Relaxed structures: Sc4NiCu2Ga

One point defect at a time was put into Sc4NiCu2Ga: Ga vacancy; Ni-on-Ga antisite. The perfect cell has 32 atoms. Its lattice was held, and the atoms relaxed.

Sc4NiCu2Ga (R-3m), relaxed in PBEsol:
{"group": "R-3m", "cell": {"a": 4.546, "c": 22.253}, "sites": [["Cu", "6c", 0, 0, 0.2456], ["Ga", "3b", 0, 0, 0.5], ["Ni", "3a", 0, 0, 0], ["Sc", "6c", 0, 0, 0.1198], ["Sc", "6c", 0, 0, 0.3707]]}

Sc4NiCu2Ga (R-3m), relaxed in r2SCAN+rVV10:
{"group": "R-3m", "cell": {"a": 4.572, "c": 22.346}, "sites": [["Cu", "6c", 0, 0, 0.2466], ["Ga", "3b", 0, 0, 0.5], ["Ni", "3a", 0, 0, 0], ["Sc", "6c", 0, 0, 0.1199], ["Sc", "6c", 0, 0, 0.3708]]}

A neutral Ga vacancy in Sc4NiCu2Ga (R-3m), 32-atom cell, relaxed in r2SCAN:
{"group": "R-3m", "cell": {"a": 9.176, "c": 22.424}, "sites": [["Cu", "6c", 0, 0, 0.2465], ["Cu", "18h", 0.01, 0.505, 0.7498], ["Ga", "9d", 0, 0.5, 0.5], ["Ni", "3a", 0, 0, 0], ["Ni", "9e", 0, 0.5, 0], ["Sc", "6c", 0, 0, 0.1212], ["Sc", "6c", 0, 0, 0.3725], ["Sc", "18h", 0.0045, 0.5023, 0.3713], ["Sc", "18h", 0.0104, 0.5052, 0.1217]]}

A neutral Ga vacancy in Sc4NiCu2Ga (R-3m), 32-atom cell, relaxed in PBEsol:
{"group": "R-3m", "cell": {"a": 9.093, "c": 22.253}, "sites": [["Cu", "6c", 0, 0, 0.245], ["Cu", "18h", 0.0101, 0.505, 0.7505], ["Ga", "9d", 0, 0.5, 0.5], ["Ni", "3a", 0, 0, 0], ["Ni", "9e", 0, 0.5, 0], ["Sc", "6c", 0, 0, 0.121], ["Sc", "6c", 0, 0, 0.3723], ["Sc", "18h", 0.0045, 0.5022, 0.3714], ["Sc", "18h", 0.0116, 0.5058, 0.1218]]}

A neutral Ga vacancy in Sc4NiCu2Ga (R-3m), 32-atom cell, relaxed in r2SCAN+rVV10:
{"group": "R-3m", "cell": {"a": 9.143, "c": 22.346}, "sites": [["Cu", "6c", 0, 0, 0.2464], ["Cu", "18h", 0.0104, 0.5052, 0.7498], ["Ga", "9d", 0, 0.5, 0.5], ["Ni", "3a", 0, 0, 0], ["Ni", "9e", 0, 0.5, 0], ["Sc", "6c", 0, 0, 0.1213], ["Sc", "6c", 0, 0, 0.3727], ["Sc", "18h", 0.0048, 0.5024, 0.3713], ["Sc", "18h", 0.011, 0.5055, 0.1218]]}

A neutral Ni-on-Ga antisite in Sc4NiCu2Ga (R-3m), 32-atom cell, relaxed in r2SCAN:
{"group": "R-3m", "cell": {"a": 9.176, "c": 22.424}, "sites": [["Cu", "6c", 0, 0, 0.2465], ["Cu", "18h", 0.0034, 0.5017, 0.752], ["Ga", "9d", 0, 0.5, 0.5], ["Ni", "3a", 0, 0, 0], ["Ni", "3b", 0, 0, 0.5], ["Ni", "9e", 0, 0.5, 0], ["Sc", "6c", 0, 0, 0.1204], ["Sc", "6c", 0, 0, 0.3737], ["Sc", "18h", 0.0029, 0.5015, 0.3712], ["Sc", "18h", 0.0099, 0.5049, 0.1217]]}

A neutral Ni-on-Ga antisite in Sc4NiCu2Ga (R-3m), 32-atom cell, relaxed in PBEsol:
{"group": "R-3m", "cell": {"a": 9.093, "c": 22.253}, "sites": [["Cu", "6c", 0, 0, 0.2454], ["Cu", "18h", 0.0044, 0.5022, 0.7526], ["Ga", "9d", 0, 0.5, 0.5], ["Ni", "3a", 0, 0, 0], ["Ni", "3b", 0, 0, 0.5], ["Ni", "9e", 0, 0.5, 0], ["Sc", "6c", 0, 0, 0.1204], ["Sc", "6c", 0, 0, 0.3736], ["Sc", "18h", 0.0031, 0.5015, 0.3712], ["Sc", "18h", 0.0099, 0.5049, 0.1217]]}

A neutral Ni-on-Ga antisite in Sc4NiCu2Ga (R-3m), 32-atom cell, relaxed in r2SCAN+rVV10:
{"group": "R-3m", "cell": {"a": 9.143, "c": 22.346}, "sites": [["Cu", "6c", 0, 0, 0.2464], ["Cu", "18h", 0.0035, 0.5017, 0.7521], ["Ga", "9d", 0, 0.5, 0.5], ["Ni", "3a", 0, 0, 0], ["Ni", "3b", 0, 0, 0.5], ["Ni", "9e", 0, 0.5, 0], ["Sc", "6c", 0, 0, 0.1204], ["Sc", "6c", 0, 0, 0.3736], ["Sc", "18h", 0.003, 0.5015, 0.3712], ["Sc", "18h", 0.0098, 0.5049, 0.1217]]}
